Relaxed structures: Zr3Cu4Si2

In Zr3Cu4Si2, a fraction x of the Cu atoms was replaced by Pd. Every composition used one cell of 9 atoms with 4 of these sites, and the atoms and the lattice relaxed.

Zr3Cu4Si2 (P-62m), relaxed in PBEsol (GPAW):
{"group": "P-62m", "cell": {"a": 6.302, "c": 3.957}, "sites": [["Cu", "1b", 0, 0, 0.5], ["Cu", "3f", 0, 0.2457, 0], ["Si", "2c", "1/3", "2/3", 0], ["Zr", "3g", 0, 0.5888, 0.5]]}

Zr3Pd4Si2 (P-62m), relaxed in PBEsol (GPAW):
{"group": "P-62m", "cell": {"a": 6.756, "c": 3.772}, "sites": [["Pd", "1b", 0, 0, 0.5], ["Pd", "3f", 0, 0.2752, 0], ["Si", "2c", "1/3", "2/3", 0], ["Zr", "3g", 0, 0.6032, 0.5]]}
